Relaxed structures: Cd2Zn3S3Se2

Films of Cd2Zn3S3Se2 with (100) faces were cut to different thicknesses. Each has the bulk's composition, and bare surfaces. Indices refer to the conventional cell of the ordered crystal (Imm2). On the tetragonal axes of the simpler crystal in which S and Se aren't told apart, (100) is of the type {100}. The in-plane lattice was held at the bulk's, and all atoms relaxed.

The (100) surface of Cd2Zn3S3Se2 (Imm2), 4.0 Å film, relaxed in HSE06:
20
Lattice="28.7716 0 0 0 4.0369 0 0 0 14.9847" pbc="T T F"
Se 21.006 0 5.974
Se 4.316 0 6.1
S 9.707 0 6.504
S 16.041 0 6.494
S 26.997 0 6.759
Zn 3.307 2.018 6.96
Zn 20.162 2.018 6.996
Cd 14.81 2.018 7.159
Cd 8.647 2.018 7.425
Zn 26.057 2.018 7.38
Zn 11.671 0 7.605
Cd 23.033 0 7.56
Cd 0.424 0 7.826
Zn 5.776 0 7.989
Zn 17.693 0 8.025
S 12.611 2.018 8.226
S 1.656 2.018 8.49
S 24.093 2.018 8.481
Se 18.702 2.018 8.884
Se 6.62 2.018 9.01

The (100) surface of Cd2Zn3S3Se2 (Imm2), 4.0 Å film, relaxed in PBEsol:
20
Lattice="28.4811 0 0 0 3.9882 0 0 0 14.9847" pbc="T T F"
Se 20.818 0 6.026
Se 4.212 0 6.123
S 9.688 0 6.495
S 15.825 0 6.455
S 26.732 0 6.622
Zn 3.233 1.994 7.026
Zn 19.974 1.994 7.053
Cd 14.624 1.994 7.202
Zn 25.816 1.994 7.292
Cd 8.604 1.994 7.407
Cd 22.845 0 7.578
Zn 11.576 0 7.693
Cd 0.384 0 7.783
Zn 5.733 0 7.931
Zn 17.473 0 7.958
S 12.491 1.994 8.363
S 1.584 1.994 8.53
S 23.929 1.994 8.49
Se 18.452 1.994 8.862
Se 6.577 1.994 8.959

The (100) surface of Cd2Zn3S3Se2 (Imm2), 4.0 Å film, relaxed in r2SCAN:
20
Lattice="28.7328 0 0 0 4.0135 0 0 0 14.9847" pbc="T T F"
Se 20.952 0 5.969
Se 4.324 0 6.093
S 9.685 0 6.492
S 16.051 0 6.5
S 26.946 0 6.787
Zn 3.329 2.007 6.966
Zn 20.131 2.007 7.005
Cd 14.803 2.007 7.179
Cd 8.615 2.007 7.433
Zn 26.011 2.007 7.407
Zn 11.644 0 7.577
Cd 22.982 0 7.551
Cd 0.437 0 7.806
Zn 5.764 0 7.98
Zn 17.695 0 8.018
S 12.579 2.007 8.198
S 1.685 2.007 8.485
S 24.051 2.007 8.493
Se 18.691 2.007 8.892
Se 6.586 2.007 9.016

The (100) surface of Cd2Zn3S3Se2 (Imm2), 6.0 Å film, relaxed in HSE06:
30
Lattice="28.7716 0 0 0 4.0369 0 0 0 16.9695" pbc="T T F"
Se 21.479 0 6.212
Se 4.178 0 6.34
S 10.247 0 6.425
S 15.934 0 6.435
S 27.112 0 6.358
Cd 8.916 2.018 6.8
Cd 14.605 2.018 6.825
Zn 20.335 2.018 6.821
Zn 3.017 2.018 6.903
Zn 26.114 2.018 6.859
Zn 5.429 0 8.485
Zn 11.396 0 8.485
Zn 17.088 0 8.485
Cd 22.871 0 8.485
Cd 28.525 0 8.485
S 1.333 2.018 8.485
Se 6.9 2.018 8.485
S 12.711 2.018 8.485
Se 18.567 2.018 8.485
S 24.461 2.018 8.485
Zn 3.017 2.018 10.066
Cd 14.605 2.018 10.145
Zn 20.335 2.018 10.148
Zn 26.114 2.018 10.11
Cd 8.916 2.018 10.17
S 10.247 0 10.545
S 15.934 0 10.535
Se 4.178 0 10.629
S 27.112 0 10.611
Se 21.479 0 10.757

The (100) surface of Cd2Zn3S3Se2 (Imm2), 6.0 Å film, relaxed in PBEsol:
30
Lattice="28.4811 0 0 0 3.9882 0 0 0 16.9695" pbc="T T F"
Se 21.27 0 6.214
Se 4.136 0 6.347
S 10.161 0 6.432
S 15.8 0 6.439
S 26.838 0 6.356
Cd 8.832 1.994 6.86
Cd 14.474 1.994 6.881
Zn 20.149 1.994 6.871
Zn 25.861 1.994 6.906
Zn 2.991 1.994 6.952
Zn 5.339 0 8.485
Zn 11.264 0 8.485
Zn 16.905 0 8.485
Cd 22.615 0 8.485
Cd 28.206 0 8.485
S 1.298 1.994 8.485
Se 6.797 1.994 8.485
S 12.563 1.994 8.485
Se 18.37 1.994 8.485
S 24.199 1.994 8.485
Zn 2.991 1.994 10.017
Cd 8.832 1.994 10.11
Cd 14.474 1.994 10.089
Zn 20.149 1.994 10.098
Zn 25.861 1.994 10.063
S 10.161 0 10.538
S 15.8 0 10.531
Se 4.136 0 10.623
S 26.838 0 10.613
Se 21.27 0 10.755

The (100) surface of Cd2Zn3S3Se2 (Imm2), 6.0 Å film, relaxed in r2SCAN:
30
Lattice="28.7328 0 0 0 4.0135 0 0 0 16.9695" pbc="T T F"
Se 21.442 0 6.211
Se 4.162 0 6.348
S 10.247 0 6.431
S 15.942 0 6.44
S 27.063 0 6.353
Cd 8.903 2.007 6.831
Zn 20.319 2.007 6.847
Zn 3.016 2.007 6.932
Cd 14.598 2.007 6.852
Zn 26.083 2.007 6.883
Zn 5.398 0 8.485
Zn 11.376 0 8.485
Zn 17.074 0 8.485
Cd 22.824 0 8.485
Cd 28.466 0 8.485
S 1.327 2.007 8.485
Se 6.863 2.007 8.485
S 12.683 2.007 8.485
Se 18.547 2.007 8.485
S 24.429 2.007 8.485
Zn 3.016 2.007 10.038
Cd 8.903 2.007 10.138
Cd 14.598 2.007 10.117
Zn 20.319 2.007 10.122
Zn 26.083 2.007 10.087
S 10.247 0 10.538
S 15.942 0 10.529
Se 4.162 0 10.621
S 27.063 0 10.616
Se 21.442 0 10.759

The (100) surface of Cd2Zn3S3Se2 (Imm2), 7.9 Å film, relaxed in HSE06:
40
Lattice="28.7716 0 0 0 4.0369 0 0 0 18.9542" pbc="T T F"
Se 21.454 0 6.231
Se 4.099 0 6.258
S 10.321 0 6.276
S 15.974 0 6.376
S 27.046 0 6.406
Cd 9.026 2.018 6.779
Cd 14.686 2.018 6.908
Zn 3.043 2.018 7.015
Zn 20.363 2.018 6.952
Zn 26.116 2.018 7.042
Zn 5.548 0 8.221
Zn 11.472 0 8.281
Zn 17.162 0 8.349
Cd 22.951 0 8.382
Cd 28.63 0 8.354
Se 6.977 2.018 8.36
S 12.751 2.018 8.462
S 1.396 2.018 8.608
Se 18.594 2.018 8.59
S 24.491 2.018 8.673
S 10.105 0 10.281
S 15.782 0 10.346
Se 4.209 0 10.365
S 27.136 0 10.492
Se 21.363 0 10.594
Zn 2.777 2.018 10.606
Cd 8.565 2.018 10.572
Cd 14.245 2.018 10.601
Zn 19.934 2.018 10.733
Zn 25.858 2.018 10.673
Zn 11.73 0 11.912
Zn 17.429 0 11.939
Cd 0.3 0 12.046
Zn 5.977 0 12.002
Cd 23.412 0 12.176
S 12.66 2.018 12.549
S 1.588 2.018 12.579
Se 7.069 2.018 12.723
Se 18.485 2.018 12.696
S 24.706 2.018 12.679

The (100) surface of Cd2Zn3S3Se2 (Imm2), 7.9 Å film, relaxed in PBEsol:
40
Lattice="28.4811 0 0 0 3.9882 0 0 0 18.9542" pbc="T T F"
Se 21.231 0 6.227
Se 4.074 0 6.281
S 10.233 0 6.317
S 15.815 0 6.396
S 26.783 0 6.4
Cd 8.949 1.994 6.877
Cd 14.544 1.994 6.996
Zn 20.169 1.994 6.996
Zn 3.037 1.994 7.071
Zn 25.877 1.994 7.079
Zn 5.473 0 8.25
Zn 11.342 0 8.319
Cd 28.335 0 8.35
Zn 16.975 0 8.36
Cd 22.704 0 8.371
Se 6.888 1.994 8.402
S 12.601 1.994 8.503
S 1.385 1.994 8.622
Se 18.395 1.994 8.595
S 24.24 1.994 8.665
S 9.999 0 10.289
S 15.625 0 10.332
Se 4.155 0 10.359
S 26.841 0 10.451
Se 21.129 0 10.553
Zn 2.734 1.994 10.594
Cd 8.464 1.994 10.583
Cd 14.095 1.994 10.605
Zn 25.583 1.994 10.635
Zn 19.714 1.994 10.704
Zn 11.636 0 11.875
Zn 17.278 0 11.884
Cd 0.304 0 11.958
Zn 5.929 0 11.958
Cd 23.19 0 12.078
S 1.575 1.994 12.558
S 12.542 1.994 12.554
S 24.474 1.994 12.638
Se 6.991 1.994 12.727
Se 18.315 1.994 12.674

The (100) surface of Cd2Zn3S3Se2 (Imm2), 7.9 Å film, relaxed in r2SCAN:
40
Lattice="28.7328 0 0 0 4.0135 0 0 0 18.9542" pbc="T T F"
Se 21.406 0 6.225
Se 4.095 0 6.28
S 10.328 0 6.295
S 15.97 0 6.384
S 26.995 0 6.401
Cd 9.026 2.007 6.834
Cd 14.676 2.007 6.955
Zn 20.337 2.007 6.97
Zn 3.055 2.007 7.051
Zn 26.086 2.007 7.065
Zn 5.528 0 8.24
Zn 11.456 0 8.297
Zn 17.141 0 8.349
Cd 28.589 0 8.342
Cd 22.905 0 8.372
Se 6.951 2.007 8.374
S 12.723 2.007 8.483
S 1.404 2.007 8.619
Se 18.567 2.007 8.586
S 24.459 2.007 8.674
S 10.092 0 10.28
S 15.77 0 10.335
Se 4.201 0 10.368
S 27.089 0 10.471
Se 21.317 0 10.58
Zn 2.774 2.007 10.605
Cd 8.539 2.007 10.582
Cd 14.222 2.007 10.613
Zn 19.894 2.007 10.714
Zn 25.822 2.007 10.657
Zn 11.72 0 11.889
Zn 17.421 0 11.903
Cd 0.309 0 12
Zn 5.97 0 11.984
Cd 23.393 0 12.12
S 1.603 2.007 12.571
S 12.628 2.007 12.553
Se 7.04 2.007 12.73
Se 18.461 2.007 12.674
S 24.694 2.007 12.659
